Crystal record: Ba3La (Pmm2)

Ba3La was derived from Ba3Sr (Pmm2) by replacing Sr by La.

How was it computed?
We optimised the atoms and lattice with plane-wave PBEsol in our DFT code, keeping the symmetry. For comparison we relaxed it with the hybrid HSE06 (our DFT code).

Computing times, on virtual CPUs of a shared AMD EPYC server
Method | k-points | One run
PBEsol (our DFT code) | 9×6×5 | 46 s on 1 CPU
r2SCAN (our DFT code) | 9×6×5 | 57 s on 1 CPU
mBEEF (VASP) | 9×6×5 | not given
HSE06 (our DFT code) | 7×5×4 | 1.9 min on 2 CPUs
One run is the wall time to compute the 4-atom cell from scratch, at fixed geometry with those k-points, plus any analysis of its bands, orbitals and charges, which differs between methods.

The plasma energy is the unscreened one, from the bands' slopes on the Fermi surface, which was sampled on a fine grid of its own, and not on the k-mesh. It is not the plasmon's energy, which is shifted by transitions between bands. Among metals that have been measured, Drude fits to optical data mostly come within 10% of such values for simple and noble metals. They are up to about 40% lower for transition metals and their compounds, and lower still for strongly correlated ones. The mean over directions is a root mean square. The resistivity is only the part that phonons cause in a perfect, ordered crystal, by the Boltzmann equation with harmonic phonons and no thermal expansion. In tests, half of 74 compounds measured 1.1 to 2 times r2SCAN's value, or 1.2 to 2.1 times PBEsol's, in part from their defects. A quarter measured more, carbides often several times as much, and a few about a third less than was computed. With a mean free path under about 3 nm a real metal's resistivity begins to saturate. That is left out, and may be why PBEsol puts titanium's and vanadium's about 25% high. The mean over directions is the inverse of the mean conductivity, and is near a polycrystal's value. HSE06 tends to make a metal's bands too wide and its moments too large, so a GGA is often nearer to measurement.

What does the calculation predict?
Method | Formation energy (eV/atom) | Volume per atom (Å³) | Resistivity from phonons at 300 K (mean over directions), in μΩ cm | Drude plasma energy (mean over directions), in eV
PBEsol | 0.153 | 48.79 | 137 | 2.61
HSE06 | 0.176 | 56.66 | n/a | n/a

It has no band gap in PBEsol, and the states at the Fermi level are mainly La d and Ba d. It has none in HSE06 either. Local-orbital PBEsol in the program SIESTA has no result, as it relaxes the parent to another structure.

What is known of its stability?
At 0 K, PBEsol finds no imaginary vibration in a supercell of 48 atoms, though r2SCAN in our DFT code finds an imaginary vibration in a supercell of 48 atoms, which may only come from too few k-points. In PBEsol it is unstable against its elements.

Where are the atoms?
The crystal is orthorhombic (Pmm2). Its primitive cell in POSCAR format:
Ba3La
1.0
4.0331 0 0
0 6.6232 0
0 0 7.3064
La Ba
1 3
Direct
0.5 0.5 0.8232
0 0 0.0031
0 0.5 0.324
0.5 0 0.522